Relaxed structures: Sr2Ta2O7

In Sr2Ta2O7, one O atom in 21 (3-fold site) was replaced by N, S or Cl. All runs used one cell of 33 atoms, in which the atoms and the lattice relaxed.

Sr2Ta2O7 (C2/m), relaxed in HISS:
{"group": "C2/m", "cell": {"a": 6.748, "b": 10.331, "c": 5.7, "beta": 101.79}, "sites": [["O", "2c", 0, 0, 0.5], ["O", "4i", 0.064, 0.5, 0.3049], ["O", "8j", 0.2213, 0.1481, 0.2122], ["Sr", "4g", 0, 0.3143, 0], ["Ta", "4i", 0.248, 0.5, 0.6094]]}

N substituting for O (3-fold site) in Sr2Ta2O7 (C2/m), 1 in 21, spin-polarized, relaxed in HSE06:
33
Lattice="-2.2246 -5.1829 -5.5829 -2.2314 5.212 -5.6072 7.9289 0.008 -5.6242" pbc="T T T"
O 2.873 -0.018 -14.04
Ta 1.031 0.013 -13.402
O -1.15 0.015 -12.925
O 4.452 -3.593 -12.392
O 1.054 -1.514 -12.387
O 1.062 1.56 -12.419
O 4.451 3.746 -12.38
Sr 2.323 -3.229 -11.195
Sr 5.687 1.962 -11.245
Sr 2.309 3.306 -11.243
O 3.562 1.577 -10.051
O 3.578 -1.498 -10.025
N -3.199 1.522 -9.971
O -1.019 0.052 -9.482
O 5.781 0.05 -9.506
Ta 3.578 0.046 -9.037
Ta -3.214 -0.101 -8.931
O 1.735 0.046 -8.434
Ta -0.083 0.032 -7.796
Ta 6.68 0.051 -7.803
O -2.296 -0.026 -7.254
O 4.45 0.043 -7.323
O -0.063 -1.511 -6.807
O -0.096 1.564 -6.793
Sr 1.158 -3.255 -5.639
Sr -2.201 -1.882 -5.578
Sr 1.148 3.278 -5.602
O 2.398 -1.52 -4.45
O 2.413 1.552 -4.429
O -0.936 3.527 -4.334
O 4.622 0.001 -3.926
Ta 2.402 0.008 -3.439
O 0.58 0.023 -2.807

N substituting for O (3-fold site) in Sr2Ta2O7 (C2/m), 1 in 21, spin-polarized, relaxed in PBEsol:
33
Lattice="-2.2216 -5.1713 -5.5374 -2.2074 5.2017 -5.5712 7.917 0.0292 -5.5977" pbc="T T T"
O 2.895 -0.059 -13.914
Ta 1.065 -0.028 -13.303
O -1.132 -0.019 -12.815
O 4.483 -3.591 -12.261
O 1.074 -1.556 -12.271
O 1.077 1.537 -12.332
O 4.455 3.707 -12.331
Sr 5.687 -1.786 -11.172
Sr 5.696 2 -11.157
Sr 2.308 3.298 -11.205
Sr 2.347 -3.239 -11.075
O 3.566 -1.454 -9.978
O 3.568 1.628 -9.988
O 5.772 0.092 -9.466
O -0.982 0.071 -9.429
Ta 3.59 0.089 -8.978
Ta -3.179 -0.03 -8.905
O 1.758 0.08 -8.347
Ta 6.67 0.053 -7.755
Ta -0.066 0.065 -7.73
O 4.473 0.065 -7.259
O -2.278 0.066 -7.213
O -0.077 -1.494 -6.754
O -0.081 1.595 -6.71
Sr 1.143 -3.263 -5.627
Sr 1.186 3.276 -5.548
N -1.035 -3.627 -4.379
O 2.39 -1.548 -4.449
O 2.429 1.543 -4.39
O -0.934 3.602 -4.381
O 4.614 -0.037 -3.911
Ta 2.41 -0.022 -3.419
O 0.578 -0.003 -2.799

N substituting for O (3-fold site) in Sr2Ta2O7 (C2/m), 1 in 21, spin-polarized, relaxed in r2SCAN:
33
Lattice="-2.2299 -5.1835 -5.554 -2.2404 5.2073 -5.5718 7.972 0.0018 -5.599" pbc="T T T"
O 2.893 -0.02 -13.964
Ta 1.045 0.016 -13.334
O -1.144 0.017 -12.844
O 4.475 -3.578 -12.34
O 1.061 -1.521 -12.326
O 1.074 1.568 -12.35
Sr 5.716 1.946 -11.204
Sr 2.329 3.307 -11.179
Sr 2.342 -3.224 -11.142
O 3.614 -1.515 -9.967
O 3.588 1.574 -10.002
N -3.187 1.502 -9.895
O 5.82 0.045 -9.469
O -1.018 0.028 -9.445
Ta 3.592 0.039 -8.986
Ta -3.235 -0.128 -8.867
O 1.744 0.032 -8.399
Ta -0.078 0.014 -7.762
Ta 6.725 0.057 -7.774
O 4.469 0.045 -7.278
O -2.3 -0.052 -7.2
O -0.056 -1.53 -6.765
O -0.1 1.557 -6.768
O 6.716 -1.463 -6.739
Sr 1.177 -3.258 -5.595
Sr 1.148 3.27 -5.581
Sr -2.197 -1.902 -5.529
O 2.42 -1.521 -4.421
O 2.43 1.562 -4.409
O -0.938 3.497 -4.304
O 4.65 0.011 -3.919
Ta 2.412 0.016 -3.415
O 0.588 0.031 -2.787

N substituting for O (3-fold site) in Sr2Ta2O7 (C2/m), 1 in 21, spin-polarized, relaxed in HISS:
33
Lattice="-2.2073 -5.1717 -5.5757 -2.2146 5.2044 -5.6032 7.8891 0.0093 -5.6269" pbc="T T T"
O 2.871 -0.013 -14.03
Ta 1.037 0.015 -13.388
O -1.128 0.018 -12.92
O 4.444 -3.587 -12.385
O 1.065 -1.506 -12.378
O 1.072 1.555 -12.409
O 4.442 3.746 -12.374
Sr 2.319 -3.225 -11.187
Sr 5.664 1.959 -11.245
Sr 2.305 3.306 -11.239
O 3.56 -1.488 -10.024
N -3.181 1.532 -9.955
O 3.544 1.573 -10.05
O -1.013 0.053 -9.469
O 5.748 0.054 -9.501
Ta 3.568 0.05 -9.04
Ta -3.184 -0.095 -8.927
O 1.733 0.048 -8.429
Ta -0.078 0.033 -7.787
Ta 6.645 0.052 -7.799
O -2.272 -0.024 -7.253
O 4.44 0.044 -7.328
O -0.051 -1.503 -6.801
O -0.086 1.56 -6.79
Sr 1.156 -3.252 -5.633
Sr -2.186 -1.87 -5.576
Sr 1.148 3.276 -5.601
O 2.384 -1.515 -4.449
O 2.397 1.544 -4.429
O -0.934 3.531 -4.336
O 4.592 0.001 -3.92
Ta 2.393 0.007 -3.443
O 0.578 0.021 -2.806

S substituting for O (3-fold site) in Sr2Ta2O7 (C2/m), 1 in 21, relaxed in HSE06:
33
Lattice="-2.2294 -5.1523 -5.515 -2.2634 5.3191 -5.6555 7.9746 0.0499 -5.6068" pbc="T T T"
O 2.878 -0.031 -13.948
Ta 1.02 0.086 -13.367
O -1.181 0.142 -12.896
O 4.454 -3.45 -12.417
O 0.991 -1.465 -12.375
O 1.086 1.629 -12.38
Sr 5.698 -1.765 -11.252
Sr 2.316 3.464 -11.286
Sr 2.313 -3.156 -11.151
O 3.572 -1.369 -10.091
O 3.566 1.701 -10.089
O -0.981 0.042 -9.456
O 5.775 0.178 -9.532
Ta 3.648 0.16 -9.088
Ta -3.27 0 -8.851
O 1.805 0.115 -8.406
Ta 0.001 0.008 -7.82
Ta 6.696 0.12 -7.812
O 4.492 0.092 -7.349
O -2.386 -0.097 -7.229
O -0.054 -1.55 -6.844
O -0.136 1.515 -6.786
O 6.731 -1.249 -6.592
Sr -2.305 2.074 -5.75
Sr 1.13 3.287 -5.66
Sr 1.23 -3.246 -5.574
O -0.994 3.778 -4.551
O 2.431 -1.463 -4.461
O 2.431 1.596 -4.421
O 4.664 0.033 -3.907
S -0.882 -3.05 -3.593
Ta 2.399 0.05 -3.427
O 0.574 0.076 -2.812

Cl substituting for O (3-fold site) in Sr2Ta2O7 (C2/m), 1 in 21, spin-polarized, relaxed in HSE06:
33
Lattice="-2.1697 -5.2775 -5.5352 -2.2539 5.2783 -5.5 7.9071 -0.0823 -5.5616" pbc="T T T"
O 2.872 -0.102 -14.027
Ta 1.068 -0.036 -13.284
O -1.128 -0.033 -12.766
O 4.484 -3.699 -12.294
O 1.076 -1.589 -12.31
O 1.108 1.5 -12.274
Sr 2.324 -3.345 -11.144
Sr 5.702 -1.997 -11.075
Sr 2.287 3.308 -11.05
O 3.565 -1.614 -9.956
O 3.521 1.465 -9.995
O -1.031 -0.115 -9.416
O 5.742 -0.041 -9.413
Ta 3.57 -0.06 -8.974
Ta -3.185 -0.319 -8.877
Cl -2.928 2.291 -8.847
O 1.722 -0.087 -8.37
Ta -0.094 -0.124 -7.707
Ta 6.651 0.004 -7.69
O -2.234 -0.19 -7.192
O 4.428 -0.032 -7.246
O -0.032 -1.668 -6.701
O -0.087 1.429 -6.735
O 6.696 -1.376 -6.484
Sr -2.293 1.919 -5.685
Sr 1.243 -3.411 -5.574
Sr 1.107 3.23 -5.596
O 2.381 -1.569 -4.407
O 2.379 1.523 -4.433
O -0.971 3.37 -4.211
O 4.578 -0.005 -3.929
Ta 2.379 -0.015 -3.429
O 0.577 0.044 -2.755

Cl substituting for O (3-fold site) in Sr2Ta2O7 (C2/m), 1 in 21, spin-polarized, relaxed in PBEsol:
33
Lattice="-2.1642 -5.2423 -5.5071 -2.2573 5.2303 -5.4562 7.884 -0.0968 -5.5176" pbc="T T T"
O 2.859 -0.091 -13.939
Ta 1.047 -0.034 -13.2
O -1.125 -0.041 -12.674
O 4.451 -3.672 -12.239
O 1.061 -1.596 -12.23
O 1.088 1.499 -12.177
O 4.429 3.848 -11.845
Sr 2.303 -3.342 -11.105
Sr 5.692 -2.046 -10.978
Sr 2.272 3.261 -10.953
O 3.55 -1.664 -9.897
O 3.505 1.426 -9.941
O -1.04 -0.116 -9.364
O 5.717 -0.081 -9.366
Ta 3.564 -0.103 -8.917
Ta -3.176 -0.303 -8.819
Cl -2.885 2.298 -8.737
O 1.713 -0.117 -8.308
Ta -0.101 -0.139 -7.651
Ta 6.626 -0.026 -7.632
O 4.419 -0.073 -7.182
O -2.247 -0.211 -7.128
O -0.096 1.418 -6.675
O -0.049 -1.687 -6.64
Sr -2.291 1.89 -5.64
Sr 1.088 3.215 -5.556
Sr 1.231 -3.398 -5.534
O 2.373 -1.575 -4.389
O 2.364 1.526 -4.426
O -0.979 3.337 -4.167
O 4.56 0.002 -3.925
Ta 2.375 -0.013 -3.414
O 0.575 0.041 -2.741

Cl substituting for O (3-fold site) in Sr2Ta2O7 (C2/m), 1 in 21, spin-polarized, relaxed in r2SCAN:
33
Lattice="-2.1661 -5.2781 -5.511 -2.2644 5.2654 -5.4574 7.9372 -0.1022 -5.5351" pbc="T T T"
O 2.899 -0.11 -13.962
Ta 1.091 -0.037 -13.224
O -1.122 -0.038 -12.687
O 4.494 -3.695 -12.268
O 1.081 -1.601 -12.26
O 1.123 1.498 -12.204
Sr 2.333 -3.356 -11.118
Sr 5.743 -2.061 -10.99
Sr 2.302 3.287 -10.964
O 3.588 -1.664 -9.899
O 3.537 1.428 -9.945
O -1.03 -0.138 -9.372
O 5.766 -0.078 -9.373
Ta 3.582 -0.102 -8.923
Ta -3.188 -0.331 -8.83
Cl -2.89 2.301 -8.731
O 1.728 -0.124 -8.327
Ta -0.088 -0.158 -7.665
Ta 6.684 -0.013 -7.654
O 4.441 -0.065 -7.199
O -2.246 -0.229 -7.144
O -0.033 -1.705 -6.657
O -0.088 1.397 -6.689
O 6.733 -1.366 -6.411
Sr -2.307 1.9 -5.659
Sr 1.098 3.221 -5.575
Sr 1.263 -3.423 -5.535
O 2.395 -1.571 -4.379
O 2.388 1.534 -4.418
O -0.982 3.346 -4.17
O 4.599 0.007 -3.927
Ta 2.384 -0.006 -3.41
O 0.58 0.053 -2.741

Cl substituting for O (3-fold site) in Sr2Ta2O7 (C2/m), 1 in 21, spin-polarized, relaxed in HISS:
33
Lattice="-2.1537 -5.2647 -5.5277 -2.2394 5.2649 -5.491 7.8707 -0.0842 -5.5606" pbc="T T T"
O 2.858 -0.103 -14.015
Ta 1.066 -0.036 -13.261
O -1.107 -0.031 -12.751
O 4.478 -3.695 -12.282
O 1.084 -1.583 -12.292
O 1.118 1.493 -12.256
Sr 2.321 -3.34 -11.132
Sr 5.685 -1.99 -11.063
Sr 2.286 3.301 -11.036
O 3.507 1.457 -9.985
O 3.551 -1.607 -9.948
O -1.029 -0.118 -9.402
O 5.716 -0.044 -9.404
Ta 3.558 -0.061 -8.97
Ta -3.168 -0.326 -8.866
Cl -2.906 2.277 -8.834
O 1.718 -0.089 -8.364
Ta -0.092 -0.125 -7.695
Ta 6.621 0.003 -7.683
O -2.21 -0.189 -7.182
O 4.42 -0.032 -7.247
O -0.019 -1.662 -6.69
O -0.076 1.423 -6.731
O 6.673 -1.373 -6.486
Sr -2.279 1.91 -5.683
Sr 1.247 -3.401 -5.564
Sr 1.104 3.222 -5.588
O 2.369 -1.564 -4.402
O 2.365 1.514 -4.429
O -0.97 3.361 -4.214
O 4.547 -0.006 -3.92
Ta 2.371 -0.015 -3.43
O 0.577 0.041 -2.751
